Relaxed structures: WMo2Si6

One point defect at a time was put into WMo2Si6: Si vacancy (next to 4 Mo, 5 Si and 1 W); Si vacancy (next to 2 Mo, 5 Si and 3 W); W vacancy. The perfect cell has 36 atoms. Its lattice was held, and the atoms relaxed.

A neutral Si vacancy (next to 4 Mo, 5 Si and 1 W) in WMo2Si6 (C222), 36-atom cell, relaxed in PBEsol (VASP):
35
Lattice="-4.5794 0 -6.581 4.5794 0 -6.581 -4.5794 -7.9253 0" pbc="T T T"
Si -3.478 -7.281 -12.08
Si -1.169 -3.316 -12.07
Si -1.131 -0.673 -12.04
Si -2.282 -5.257 -9.89
Si -2.277 -2.67 -9.869
Si -4.562 -6.652 -9.848
Si 0.07 -1.243 -9.714
Si -5.561 -7.354 -7.678
Si -1.271 -7.358 -7.658
Mo -3.432 -5.883 -7.69
Si -5.79 -4.615 -7.68
Si -1.159 -4.626 -7.672
Si -3.419 -3.3 -7.671
Si 1.159 -3.129 -7.685
Mo -1.203 -2.013 -7.672
Si -3.473 -0.621 -7.669
Si -3.451 -7.366 -5.645
Mo -5.732 -5.944 -5.501
Mo -1.143 -5.943 -5.482
Si -3.411 -4.632 -5.483
Si 1.171 -4.594 -5.521
Si -1.189 -3.314 -5.475
Mo -3.45 -1.978 -5.461
Si -1.083 -0.651 -5.515
Mo 1.152 -1.996 -5.417
W -6.855 -7.919 -3.354
W -2.294 -7.9 -3.284
Si -4.576 -6.647 -3.31
Si -2.29 -5.261 -3.287
W -4.575 -3.967 -3.285
W -0.005 -3.975 -3.301
Si -2.296 -2.63 -3.272
Si 0.002 -1.275 -3.283
Mo -3.457 -5.935 -1.098
Mo -1.091 -2.009 -1.102

A neutral Si vacancy (next to 2 Mo, 5 Si and 3 W) in WMo2Si6 (C222), 36-atom cell, relaxed in PBEsol (VASP):
35
Lattice="-4.5794 0 -6.581 4.5794 0 -6.581 -4.5794 -7.9253 0" pbc="T T T"
Si -3.433 -7.252 -12.059
Si -1.113 -0.634 -12.067
Si -1.18 -3.337 -12.041
Si -3.336 -4.656 -11.909
Si -4.436 -6.532 -9.887
Si -2.29 -2.833 -9.871
Si -0.015 -1.271 -9.879
Si -1.243 -4.656 -7.834
Si -5.672 -7.268 -7.703
Si -1.147 -7.252 -7.684
Si -5.767 -4.604 -7.666
Si -3.399 -3.337 -7.702
Mo -1.153 -1.97 -7.687
Si 1.115 -0.656 -7.668
Si -3.466 -0.634 -7.676
Mo -3.44 -5.957 -7.63
Si 1.152 -3.344 -7.622
Si -3.487 -7.268 -5.459
Mo -5.719 -5.957 -5.531
Mo -1.138 -5.94 -5.484
Si -3.392 -4.604 -5.496
Si -1.152 -3.344 -5.54
Mo -3.442 -1.975 -5.506
Mo 1.153 -1.97 -5.475
Si -1.115 -0.656 -5.494
W -2.29 -7.904 -3.29
Si -4.723 -6.532 -3.275
Si -2.29 -5.278 -3.29
W -4.522 -3.929 -3.296
W -0.058 -3.929 -3.285
Si -2.29 -2.659 -3.29
Si 0.015 -1.271 -3.283
W -2.29 -0.061 -3.29
Mo -3.441 -5.94 -1.097
Mo -1.137 -1.975 -1.075

A neutral W vacancy in WMo2Si6 (C222), 36-atom cell, relaxed in PBEsol (VASP):
{"group": "F222", "cell": {"a": 9.159, "b": 13.162, "c": 15.851}, "sites": [["Mo", "16k", 0.1246, 0.0815, 0.8742], ["Mo", "16k", 0.1286, 0.0832, 0.3756], ["Si", "8h", 0.25, 0.25, 0.0843], ["Si", "8h", 0.25, 0.25, 0.5834], ["Si", "16k", 0.0032, 0.2476, 0.3288], ["Si", "16k", 0.1224, 0.0807, 0.7104], ["Si", "16k", 0.1273, "1/12", 0.0409], ["Si", "16k", 0.1298, 0.0835, 0.5415], ["Si", "16k", 0.1305, 0.091, 0.2097], ["W", "4d", 0.25, 0.25, 0.75], ["W", "8f", 0, 0.2494, 0.5]]}
